Relaxed structures: In3Se2S2

One point defect at a time was put into In3Se2S2: S vacancy (site 1 of 2); In vacancy (site 2 of 4); In interstitial. The perfect cell has 28 atoms. Its lattice was held, and the atoms relaxed.

In3Se2S2 (R3m), relaxed in r2SCAN+rVV10:
{"group": "R3m", "cell": {"a": 7.995, "c": 19.337}, "sites": [["In", "3a", 0, 0, 0.2604], ["In", "3a", 0, 0, 0.5056], ["In", "3a", 0, 0, 0.8754], ["In", "9b", 0.1704, 0.3408, 0.7048], ["S", "3a", 0, 0, 0.6353], ["S", "9b", 0.0286, 0.5143, 0.6259], ["Se", "3a", 0, 0, 0.1204], ["Se", "9b", 0.1756, 0.3512, 0.4536]]}

A neutral S vacancy (site 1 of 2) in In3Se2S2 (R3m), 28-atom cell, relaxed in r2SCAN:
27
Lattice="-8.0284 0 0 -4.0142 -6.9528 0 0 4.6352 12.9834" pbc="T T T"
In -8.031 -2.272 0.695
In -10.005 -5.777 0.818
In -6.057 -5.777 0.818
Se -9.942 -3.437 2.216
Se -6.12 -3.437 2.216
Se -8.031 0.038 2.262
Se -4.017 0.169 2.412
In -8.031 -4.434 3.922
In -4.017 -2.511 3.988
In -8.031 0.088 5.012
S -5.991 1.608 5.576
S -2.043 1.608 5.576
S -8.031 -2.465 5.79
In -4.017 -0.341 6.47
In -9.791 -3.67 7.524
In -6.271 -3.67 7.524
Se -10.164 -1.291 8.753
Se -5.898 -1.291 8.753
Se -8.031 2.402 8.856
Se -4.017 1.943 8.979
In -8.031 -0.159 9.773
In -4.017 -2.239 10.543
In -4.017 2.331 11.669
S -4.017 -0.197 12.235
S -6.202 3.632 12.184
S -1.831 3.632 12.184
S -8.031 -0.016 12.283

A neutral S vacancy (site 1 of 2) in In3Se2S2 (R3m), 28-atom cell, relaxed in PBEsol:
27
Lattice="-7.9861 0 0 -3.993 -6.9162 0 0 4.6108 12.9096" pbc="T T T"
In -7.989 -2.217 0.678
In -9.928 -5.713 0.845
In -6.049 -5.713 0.845
Se -9.925 -3.357 2.206
Se -6.052 -3.357 2.206
Se -7.989 0.072 2.26
Se -3.996 0.174 2.435
In -7.989 -4.38 3.83
In -3.996 -2.945 4.222
In -7.989 0.039 4.995
S -5.974 1.609 5.522
S -2.017 1.609 5.522
S -7.989 -2.488 5.758
In -3.996 -0.346 6.266
In -9.742 -3.665 7.505
In -6.235 -3.665 7.505
Se -10.149 -1.246 8.628
Se -5.828 -1.246 8.628
Se -7.989 2.399 8.834
Se -3.996 1.884 8.928
In -7.989 -0.183 9.698
In -3.996 -2.174 10.476
In -3.996 2.344 11.609
S -6.16 3.664 12.107
S -1.831 3.664 12.107
S -3.996 -0.171 12.188
S -7.989 0.012 12.212

A neutral S vacancy (site 1 of 2) in In3Se2S2 (R3m), 28-atom cell, relaxed in r2SCAN+rVV10:
27
Lattice="-7.9955 0 0 -3.9977 -6.9243 0 0 4.6162 12.8916" pbc="T T T"
In -7.998 -2.257 0.674
In -9.955 -5.756 0.835
In -6.041 -5.756 0.835
Se -9.919 -3.403 2.199
Se -6.077 -3.403 2.199
Se -7.998 0.036 2.266
Se -4 0.137 2.423
In -7.998 -4.42 3.861
In -4 -2.678 4.077
In -7.998 0.07 4.992
S -5.969 1.589 5.532
S -2.032 1.589 5.532
S -7.998 -2.456 5.73
In -4 -0.349 6.361
In -9.761 -3.643 7.471
In -6.235 -3.643 7.471
Se -10.129 -1.247 8.656
Se -5.867 -1.247 8.656
Se -7.998 2.403 8.802
Se -4 1.944 8.918
In -7.998 -0.15 9.701
In -4 -2.19 10.452
In -4 2.332 11.597
S -6.171 3.634 12.084
S -1.829 3.634 12.084
S -4 -0.182 12.157
S -7.998 -0.015 12.202

A neutral In vacancy (site 2 of 4) in In3Se2S2 (R3m), 28-atom cell, relaxed in r2SCAN:
27
Lattice="-8.0284 0 0 -4.0142 -6.9528 0 0 4.6352 12.9834" pbc="T T T"
In -10.054 -5.805 0.728
In -6.003 -5.809 0.752
In -8.032 -2.295 0.752
Se -8.027 0.001 2.293
Se -9.878 -3.571 2.366
Se -6.097 -3.52 2.383
Se -4.018 0.184 2.366
In -3.929 -2.269 3.468
In -7.932 -4.58 4.223
In -8.168 -0.08 5.04
S -8.092 -2.488 5.743
S -5.917 1.219 5.704
S -2.187 1.189 5.743
S -3.982 -2.299 5.922
In -10.034 -3.484 7.264
In -4.02 0.005 7.264
Se -3.931 2.365 8.706
Se -5.925 -1.324 8.789
Se -8.123 2.483 8.789
Se -10.098 -1.195 8.929
In -7.837 0.111 9.764
In -4.079 -2.355 10.474
In -4.08 2.28 11.296
S -4.025 -0.208 12.22
S -1.883 3.548 12.221
S -6.207 3.571 12.22
S -8.006 0.013 12.361

A neutral In vacancy (site 2 of 4) in In3Se2S2 (R3m), 28-atom cell, relaxed in PBEsol:
27
Lattice="-7.9861 0 0 -3.993 -6.9162 0 0 4.6108 12.9096" pbc="T T T"
In -9.998 -5.772 0.716
In -5.97 -5.776 0.747
In -7.988 -2.282 0.747
Se -7.982 0.002 2.277
Se -9.816 -3.557 2.361
Se -6.071 -3.505 2.374
Se -3.996 0.194 2.361
In -3.908 -2.256 3.454
In -7.896 -4.559 4.206
In -8.141 -0.089 5.015
S -8.021 -2.485 5.749
S -5.89 1.21 5.677
S -2.169 1.212 5.749
S -3.983 -2.3 5.908
In -9.988 -3.472 7.225
In -4.007 0.002 7.225
Se -3.872 2.376 8.63
Se -5.905 -1.355 8.709
Se -8.119 2.48 8.709
Se -10.046 -1.189 8.873
In -7.786 0.115 9.698
In -4.052 -2.339 10.414
In -4.053 2.271 11.22
S -4.004 -0.209 12.143
S -1.868 3.532 12.149
S -6.176 3.553 12.143
S -7.96 0.015 12.292

A neutral In vacancy (site 2 of 4) in In3Se2S2 (R3m), 28-atom cell, relaxed in r2SCAN+rVV10:
27
Lattice="-7.9955 0 0 -3.9977 -6.9243 0 0 4.6162 12.8916" pbc="T T T"
In -10.015 -5.782 0.719
In -5.979 -5.786 0.748
In -8.001 -2.285 0.748
Se -7.993 0.002 2.287
Se -9.841 -3.556 2.353
Se -6.064 -3.501 2.364
Se -4.002 0.18 2.353
In -3.911 -2.258 3.446
In -7.893 -4.557 4.192
In -8.128 -0.076 5.018
S -8.04 -2.475 5.717
S -5.891 1.215 5.66
S -2.166 1.2 5.717
S -3.978 -2.297 5.887
In -9.99 -3.469 7.216
In -4.002 0.007 7.216
Se -3.902 2.363 8.647
Se -5.914 -1.331 8.706
Se -8.107 2.468 8.706
Se -10.055 -1.189 8.869
In -7.802 0.112 9.689
In -4.071 -2.351 10.391
In -4.066 2.269 11.224
S -4.013 -0.205 12.125
S -1.885 3.528 12.132
S -6.181 3.551 12.125
S -7.975 0.012 12.27

A neutral In interstitial in In3Se2S2 (R3m), 28-atom cell, relaxed in r2SCAN:
29
Lattice="-8.0284 0 0 -4.0142 -6.9528 0 0 4.6352 12.9834" pbc="T T T"
In -4.098 -2.219 0.252
In -10.183 -5.766 0.489
In -8.083 -2.128 0.489
In -6.018 -5.746 0.588
Se -10.017 -3.437 2.055
Se -6.175 -3.403 2.069
Se -4.112 0.171 2.069
Se -8.09 0.085 2.19
In -8.081 -4.555 3.77
In -4.105 -4.391 3.873
In -2.221 -1.128 3.873
S -8.09 -2.471 5.47
S -2.232 1.339 5.47
S -5.876 1.364 5.47
S -4.044 -2.25 5.91
In -7.988 0.026 6.52
In -9.973 -3.463 7.09
In -6.186 -3.453 7.119
In -4.073 0.206 7.119
Se -10.206 -1.138 8.746
Se -5.987 -1.129 8.735
Se -4.085 2.408 8.664
Se -8.089 2.529 8.746
In -8.106 0.094 9.754
In -4.098 -2.219 10.472
S -6.224 3.643 12.022
S -4.106 -0.073 12.062
S -1.946 3.667 12.062
S -8.101 0.092 12.196

A neutral In interstitial in In3Se2S2 (R3m), 28-atom cell, relaxed in PBEsol:
29
Lattice="-7.9861 0 0 -3.993 -6.9162 0 0 4.6108 12.9096" pbc="T T T"
In -4.077 -2.208 0.27
In -10.138 -5.741 0.495
In -8.04 -2.108 0.495
In -5.974 -5.723 0.615
Se -9.996 -3.401 2.085
Se -6.116 -3.382 2.084
Se -4.079 0.146 2.084
Se -8.045 0.083 2.235
In -8.04 -4.53 3.739
In -4.076 -4.382 3.868
In -2.193 -1.121 3.868
S -8.067 -2.43 5.406
S -2.195 1.317 5.394
S -5.879 1.359 5.406
S -3.992 -2.257 5.799
In -7.957 0.033 6.526
In -9.916 -3.447 7.017
In -6.162 -3.436 7.056
In -4.055 0.213 7.056
Se -5.962 -1.119 8.642
Se -4.075 2.402 8.606
Se -10.144 -1.124 8.656
Se -8.048 2.505 8.656
In -8.062 0.093 9.74
In -4.075 -2.209 10.399
S -4.091 -0.067 12.005
S -6.183 3.619 11.956
S -1.944 3.651 12.005
S -8.061 0.093 12.182

A neutral In interstitial in In3Se2S2 (R3m), 28-atom cell, relaxed in r2SCAN+rVV10:
29
Lattice="-7.9955 0 0 -3.9977 -6.9243 0 0 4.6162 12.8916" pbc="T T T"
In -4.08 -2.211 0.248
In -10.143 -5.746 0.485
In -8.048 -2.117 0.485
In -5.99 -5.725 0.593
Se -9.99 -3.415 2.054
Se -6.137 -3.379 2.071
Se -4.097 0.154 2.071
Se -8.048 0.08 2.197
In -8.048 -4.536 3.736
In -4.087 -4.374 3.855
In -2.211 -1.124 3.855
S -8.058 -2.452 5.418
S -2.216 1.329 5.421
S -5.86 1.354 5.418
S -4.026 -2.242 5.832
In -7.957 0.027 6.482
In -9.931 -3.449 7.038
In -6.167 -3.44 7.069
In -4.059 0.211 7.069
Se -4.074 2.402 8.629
Se -10.163 -1.131 8.677
Se -5.962 -1.124 8.667
Se -8.057 2.518 8.677
In -8.07 0.093 9.691
In -4.08 -2.211 10.392
S -6.187 3.622 11.919
S -4.091 -0.065 11.965
S -1.946 3.65 11.965
S -8.065 0.09 12.126
